Relaxed structures: Ba4SrTe5

In Ba4SrTe5, one Te atom in 15 (next to 5 Ba and 1 Sr) was replaced by P or As. All runs used one cell of 30 atoms, in which the atoms and the lattice relaxed.

Ba4SrTe5 (Fmmm), relaxed in r2SCAN:
{"group": "Fmmm", "cell": {"a": 7.002, "b": 7.007, "c": 34.948}, "sites": [["Ba", "8i", 0, 0, 0.199], ["Ba", "8i", 0, 0, 0.4014], ["Sr", "4a", 0, 0, 0], ["Te", "4b", 0, 0, 0.5], ["Te", "8i", 0, 0, 0.0972], ["Te", "8i", 0, 0, 0.3002]]}

Ba4SrTe5 (Fmmm), relaxed in PBEsol:
{"group": "Fmmm", "cell": {"a": 6.885, "b": 6.89, "c": 34.364}, "sites": [["Ba", "8i", 0, 0, 0.1991], ["Ba", "8i", 0, 0, 0.4013], ["Sr", "4a", 0, 0, 0], ["Te", "4b", 0, 0, 0.5], ["Te", "8i", 0, 0, 0.0974], ["Te", "8i", 0, 0, 0.3001]]}

Ba4SrTe5 (Fmmm), relaxed in r2SCAN+D3(BJ)-ATM:
{"group": "Fmmm", "cell": {"a": 6.966, "b": 6.97, "c": 34.765}, "sites": [["Ba", "8i", 0, 0, 0.199], ["Ba", "8i", 0, 0, 0.4013], ["Sr", "4a", 0, 0, 0], ["Te", "4b", 0, 0, 0.5], ["Te", "8i", 0, 0, 0.0972], ["Te", "8i", 0, 0, 0.3002]]}

P substituting for Te (next to 5 Ba and 1 Sr) in Ba4SrTe5 (Fmmm), 1 in 15, relaxed in r2SCAN:
30
Lattice="4.9258 4.9258 0 4.9345 -9.8603 0 -2.4629 -2.4629 -17.4187" pbc="T T T"
Sr 2.46 -7.386 -17.414
Te 0.005 -4.931 -17.413
Te 4.929 -4.929 -17.413
Sr 2.474 -2.474 -17.414
Te 0 0 -17.396
Sr 2.463 2.463 -17.271
Te 2.456 -7.381 -14.033
Ba 5.017 -5.017 -13.982
Ba -0.083 -4.843 -13.982
Te 2.479 -2.479 -14.033
Ba 0 0 -13.982
P 2.463 2.463 -14.047
Ba 2.463 2.463 -10.622
Ba 2.463 -7.389 -10.488
Te 4.933 -4.933 -10.461
Ba 2.471 -2.471 -10.488
Te 0 0 -10.481
Te 4.927 -0.001 -10.461
Te 2.468 -7.394 -6.961
Te 2.466 -2.466 -6.961
Te 2.463 2.463 -6.999
Ba 4.936 -4.936 -6.94
Ba 0 0 -6.936
Ba 4.924 0.002 -6.94
Te 4.931 -4.931 -3.385
Ba 2.461 -2.461 -3.433
Ba 7.399 -2.473 -3.433
Te 4.929 -0.003 -3.385
Ba 2.463 2.463 -3.439
Te 0 0 -3.343

P substituting for Te (next to 5 Ba and 1 Sr) in Ba4SrTe5 (Fmmm), 1 in 15, relaxed in PBEsol:
30
Lattice="4.8424 4.8424 0 4.851 -9.6934 0 -2.4212 -2.4212 -17.1243" pbc="T T T"
Sr 2.42 -7.262 -17.121
Te 0.007 -4.849 -17.121
Te 4.844 -4.844 -17.121
Sr 2.431 -2.431 -17.121
Te 0 0 -17.107
Sr 2.421 2.421 -16.976
Te 2.407 -7.25 -13.792
Te 2.444 -2.444 -13.792
P 2.421 2.421 -13.804
Ba 4.936 -4.936 -13.742
Ba -0.085 -4.757 -13.742
Ba 0 0 -13.742
Ba 2.421 2.421 -10.447
Ba 2.422 -7.264 -10.311
Te 4.849 -4.849 -10.279
Ba 2.429 -2.429 -10.311
Te 0 0 -10.294
Te 4.845 -0.002 -10.279
Te 2.421 2.421 -6.89
Te 2.427 -7.269 -6.845
Ba 4.852 -4.852 -6.824
Te 2.424 -2.424 -6.845
Ba 0 0 -6.815
Ba 4.841 0.001 -6.824
Ba 2.42 -2.42 -3.379
Ba 7.273 -2.431 -3.379
Ba 2.421 2.421 -3.389
Te 4.848 -4.848 -3.334
Te 0 0 -3.279
Te 4.845 -0.002 -3.334

P substituting for Te (next to 5 Ba and 1 Sr) in Ba4SrTe5 (Fmmm), 1 in 15, relaxed in r2SCAN+D3(BJ)-ATM:
30
Lattice="4.8999 4.8999 0 4.9085 -9.8085 0 -2.45 -2.45 -17.328" pbc="T T T"
Sr 2.448 -7.348 -17.325
Te 0.005 -4.905 -17.323
Te 4.903 -4.903 -17.323
Sr 2.461 -2.461 -17.325
Te 0 0 -17.307
Sr 2.45 2.45 -17.184
Te 2.441 -7.341 -13.96
Te 2.468 -2.468 -13.96
P 2.45 2.45 -13.974
Ba 4.991 -4.991 -13.907
Ba -0.082 -4.818 -13.907
Ba 0 0 -13.907
Ba 2.45 2.45 -10.567
Ba 2.451 -7.351 -10.433
Te 4.907 -4.907 -10.404
Ba 2.458 -2.458 -10.433
Te 0 0 -10.423
Te 4.902 -0.002 -10.404
Te 2.45 2.45 -6.966
Te 2.455 -7.355 -6.925
Ba 4.91 -4.91 -6.903
Te 2.453 -2.453 -6.925
Ba 0 0 -6.897
Ba 4.898 0.001 -6.903
Te 4.906 -4.906 -3.368
Ba 7.36 -2.46 -3.417
Ba 2.449 -2.449 -3.417
Te 4.903 -0.003 -3.368
Ba 2.45 2.45 -3.425
Te 0 0 -3.322

As substituting for Te (next to 5 Ba and 1 Sr) in Ba4SrTe5 (Fmmm), 1 in 15, relaxed in r2SCAN:
30
Lattice="4.9286 4.9286 0 4.9439 -9.8725 0 -2.4643 -2.4643 -17.4423" pbc="T T T"
Te 0.009 -4.938 -17.44
Te 4.935 -4.935 -17.44
Te 0 0 -17.424
Sr 2.464 2.464 -17.348
Te 2.468 -7.396 -14.052
Te 2.476 -2.476 -14.052
As 2.464 2.464 -14.061
Ba 4.993 -4.993 -14.001
Ba -0.049 -4.88 -14.001
Ba 0 0 -14.001
Ba 2.464 2.464 -10.587
Ba 2.471 -7.4 -10.5
Te 4.938 -4.938 -10.472
Ba 2.472 -2.472 -10.5
Te 0 0 -10.49
Te 4.935 -0.006 -10.472
Te 2.475 -7.404 -6.97
Te 2.469 -2.469 -6.97
Te 2.464 2.464 -6.994
Ba 4.941 -4.941 -6.948
Ba 0 0 -6.944
Ba 4.931 -0.003 -6.948
Te 4.939 -4.939 -3.391
Ba 2.467 -2.467 -3.438
Ba 7.406 -2.477 -3.438
Te 0 0 -3.36
Te 4.933 -0.005 -3.391
Ba 2.464 2.464 -3.442
Sr 4.933 -4.933 0.001
Sr 4.94 -0.011 0.001

As substituting for Te (next to 5 Ba and 1 Sr) in Ba4SrTe5 (Fmmm), 1 in 15, relaxed in PBEsol:
30
Lattice="4.8455 4.8455 0 4.8609 -9.7064 0 -2.4228 -2.4228 -17.1497" pbc="T T T"
Te 0 0 -17.134
Sr 2.423 2.423 -17.056
Te 2.423 -7.268 -13.813
Ba 4.909 -4.909 -13.762
Ba -0.048 -4.797 -13.762
Te 2.438 -2.438 -13.813
Ba 0 0 -13.761
As 2.423 2.423 -13.818
Ba 2.423 2.423 -10.407
Ba 2.43 -7.276 -10.323
Te 4.854 -4.854 -10.292
Ba 2.43 -2.43 -10.323
Te 0 0 -10.307
Te 4.852 -0.007 -10.292
Te 2.434 -7.279 -6.855
Te 2.427 -2.427 -6.855
Te 2.423 2.423 -6.884
Ba 4.858 -4.858 -6.833
Ba 0 0 -6.826
Ba 4.849 -0.003 -6.833
Ba 2.426 -2.426 -3.385
Ba 7.28 -2.435 -3.385
Ba 2.423 2.423 -3.391
Te 4.857 -4.857 -3.341
Te 0 0 -3.303
Te 4.85 -0.004 -3.341
Sr 4.851 -4.851 0
Te 2.433 -2.433 0.001
Te 7.273 -2.428 0.001
Sr 4.856 -0.01 0

As substituting for Te (next to 5 Ba and 1 Sr) in Ba4SrTe5 (Fmmm), 1 in 15, relaxed in r2SCAN+D3(BJ)-ATM:
30
Lattice="4.9027 4.9027 0 4.9179 -9.8205 0 -2.4513 -2.4513 -17.3507" pbc="T T T"
Te 0 0 -17.334
Sr 2.451 2.451 -17.257
Te 2.453 -7.356 -13.979
Te 2.464 -2.464 -13.979
As 2.451 2.451 -13.987
Ba 4.967 -4.967 -13.926
Ba -0.049 -4.854 -13.926
Ba 0 0 -13.925
Ba 2.451 2.451 -10.532
Ba 2.459 -7.361 -10.445
Te 4.912 -4.912 -10.415
Ba 2.459 -2.459 -10.445
Te 0 0 -10.432
Te 4.909 -0.006 -10.415
Te 2.451 2.451 -6.961
Te 2.462 -7.365 -6.934
Ba 4.915 -4.915 -6.91
Te 2.456 -2.456 -6.934
Ba 0 0 -6.906
Ba 4.905 -0.003 -6.91
Te 4.913 -4.913 -3.374
Ba 2.454 -2.454 -3.423
Ba 7.367 -2.464 -3.423
Te 4.907 -0.005 -3.374
Ba 2.451 2.451 -3.428
Te 0 0 -3.341
Sr 4.907 -4.907 0
Te 2.461 -2.461 0.002
Te 7.36 -2.457 0.002
Sr 4.913 -0.011 0
